Crystal record: Fe3Al2Si (P4/mmm)

Fe3Al2Si was derived from Co3Al2Si (P4/mmm) by replacing Co by Fe.

Method
The geometry is from r2SCAN (500 eV cutoff) under symmetry constraints. Values from the hybrid HSE12 and PBEsol follow a separate relaxation.

Computing times, on virtual CPUs of a shared Intel Xeon server
Method | k-points | One run
r2SCAN | 14×14×5 | 2.3 min on 2 CPUs
PBEsol | 14×14×5 | 2.1 min on 1 CPU
r2SCAN (second run) | 14×14×5 | 90 s on 2 CPUs
HSE12 | 11×11×4 | 2.9 min on 6 CPUs
One run is the wall time to compute the 6-atom cell from scratch, at fixed geometry with those k-points, plus any analysis of its bands, orbitals and charges, which differs between methods.

r2SCAN tends to overstate a metal's moments. HSE12 tends to make a metal's bands too wide and its moments too large, so a GGA is often nearer to measurement. HSE12 is a refit of the screened hybrid HSE06, with more exact exchange. The density of states is a broadened average over interpolated bands, and can be 20% or more from the value at the Fermi level itself. Bulk Fe3Al2Si was computed with parallel spins. At its relaxed geometry under PBEsol, one antiparallel start ends within 15 meV per magnetic atom, so the true order is left open. That test may not hold for r2SCAN, which finds much larger moments.

Properties
Property | r2SCAN | HSE12 | PBEsol
Formation energy (eV/atom) | −0.233 | n/a | −0.487
Spin moment per atom (μB) | 0.38 | 0.52 | 0.15
Volume per atom (Å³) | 11.49 | n/a | 11.01
Bulk modulus (GPa) | n/a | n/a | 212
Density of states at E_F (states/eV per atom) | 0.63 | 0.20 | 0.95
Shear modulus (GPa) | n/a | n/a | 127

It has no band gap in r2SCAN, and the states at the Fermi level are mainly Fe d. It has none in HSE12 either. The machine-learned potential SevenNet-0 disagrees on the shear modulus, giving 61 GPa.

Stability
At 0 K, r2SCAN finds no imaginary vibration at the zone centre, though the machine-learned potential SevenNet-0 finds it unstable, with imaginary vibration in a supercell of 24 atoms (down to 37i cm⁻¹).

Structure
The crystal is tetragonal (P4/mmm). Its primitive cell in extended XYZ format, in Å:
6
Lattice="2.764 0 0 0 2.764 0 0 0 9.0227" pbc="T T T"
Al 1.382 1.382 1.729
Al 1.382 1.382 7.293
Si 1.382 1.382 4.511
Fe 0 0 0
Fe 0 0 3.195
Fe 0 0 5.828